Relaxed structures: Ti2MoAl

Films of Ti2MoAl with (110) faces were cut to different thicknesses. Each has the bulk's composition, and bare surfaces. The in-plane lattice was held at the bulk's, and all atoms relaxed.

The (110) surface of Ti2MoAl (Fm-3m), 11.1 Å film, relaxed in PBEsol (VASP):
20
Lattice="4.4453 0 0 0 6.2866 0 0 0 21.8905" pbc="T T F"
Al 2.223 0 6.519
Ti 0 1.634 6.509
Ti 0 4.653 6.509
Mo 2.223 3.143 6.693
Mo 0 0 8.698
Ti 2.223 1.591 8.721
Ti 2.223 4.695 8.721
Al 0 3.143 8.755
Al 2.223 0 10.945
Ti 0 1.554 10.945
Mo 2.223 3.143 10.945
Ti 0 4.732 10.945
Al 0 3.143 13.135
Mo 0 0 13.192
Ti 2.223 1.591 13.169
Ti 2.223 4.695 13.169
Mo 2.223 3.143 15.197
Al 2.223 0 15.371
Ti 0 1.634 15.381
Ti 0 4.653 15.381
